Relaxed structures: Si2CGe

In Si2CGe, one C atom in 8 (site 2 of 2) was replaced by B, N or As. All runs used one cell of 32 atoms, in which the atoms and the lattice relaxed.

Si2CGe (R3m), relaxed in PBEsol (GPAW):
{"group": "R3m", "cell": {"a": 3.403, "c": 35.84}, "sites": [["C", "3a", 0, 0, 0.242], ["C", "3a", 0, 0, 0.507], ["Ge", "3a", 0, 0, 0.7549], ["Ge", "3a", 0, 0, 0.9902], ["Si", "3a", 0, 0, 0.1889], ["Si", "3a", 0, 0, 0.4542], ["Si", "3a", 0, 0, 0.6895], ["Si", "3a", 0, 0, 0.9232]]}

B substituting for C (site 2 of 2) in Si2CGe (R3m), 1 in 8, relaxed in PBEsol (GPAW):
{"group": "R3m", "cell": {"a": 6.815, "c": 36.072}, "sites": [["B", "3a", 0, 0, 0.493], ["C", "3a", 0, 0, 0.7581], ["C", "9b", 0.0039, 0.5019, 0.7576], ["C", "9b", 0.1676, 0.3352, 0.826], ["Ge", "3a", 0, 0, 0.01], ["Ge", "3a", 0, 0, 0.2446], ["Ge", "9b", 0.0009, 0.5004, 0.0099], ["Ge", "9b", 0.1679, 0.3357, 0.5792], ["Si", "3a", 0, 0, 0.076], ["Si", "3a", 0, 0, 0.31], ["Si", "3a", 0, 0, 0.5472], ["Si", "3a", 0, 0, 0.8111], ["Si", "9b", 0.0013, 0.5006, 0.8111], ["Si", "9b", 0.0014, 0.5007, 0.0769], ["Si", "9b", 0.0014, 0.5007, 0.5451], ["Si", "9b", 0.1673, 0.3345, 0.6441]]}

N substituting for C (site 2 of 2) in Si2CGe (R3m), 1 in 8, relaxed in PBEsol (GPAW):
{"group": "R3m", "cell": {"a": 6.861, "c": 35.465}, "sites": [["C", "3a", 0, 0, 0.7582], ["C", "9b", 0.1672, 0.3345, 0.8266], ["C", "9b", 0.1673, 0.3347, 0.0916], ["Ge", "3a", 0, 0, 0.0098], ["Ge", "3a", 0, 0, 0.2452], ["Ge", "9b", 0.0072, 0.5036, 0.2441], ["Ge", "9b", 0.1678, 0.3356, 0.3427], ["N", "3a", 0, 0, 0.4918], ["Si", "3a", 0, 0, 0.078], ["Si", "3a", 0, 0, 0.3113], ["Si", "3a", 0, 0, 0.5429], ["Si", "3a", 0, 0, 0.8116], ["Si", "9b", 0.0001, 0.5, 0.0769], ["Si", "9b", 0.0007, 0.5004, 0.5466], ["Si", "9b", 0.0124, 0.5062, 0.8115], ["Si", "9b", 0.1676, 0.3352, 0.6438]]}

As substituting for C (site 2 of 2) in Si2CGe (R3m), 1 in 8, relaxed in PBEsol (GPAW) (doubtful):
{"group": "R3m", "cell": {"a": 7.054, "c": 35.43}, "sites": [["As", "3a", 0, 0, 0.4955], ["C", "3a", 0, 0, 0.7575], ["C", "9b", 0.1678, 0.3355, 0.0892], ["C", "9b", 0.1688, 0.3376, 0.8258], ["Ge", "3a", 0, 0, 0.0112], ["Ge", "3a", 0, 0, 0.2438], ["Ge", "9b", 0.1672, 0.3343, 0.3406], ["Ge", "9b", 0.1766, 0.3533, 0.5792], ["Si", "3a", 0, 0, 0.0777], ["Si", "3a", 0, 0, 0.311], ["Si", "3a", 0, 0, 0.5605], ["Si", "3a", 0, 0, 0.8113], ["Si", "9b", 0.0042, 0.5021, 0.0752], ["Si", "9b", 0.0508, 0.5254, 0.8085], ["Si", "9b", 0.1678, 0.3355, 0.8795], ["Si", "9b", 0.1717, 0.3433, 0.6458]]}
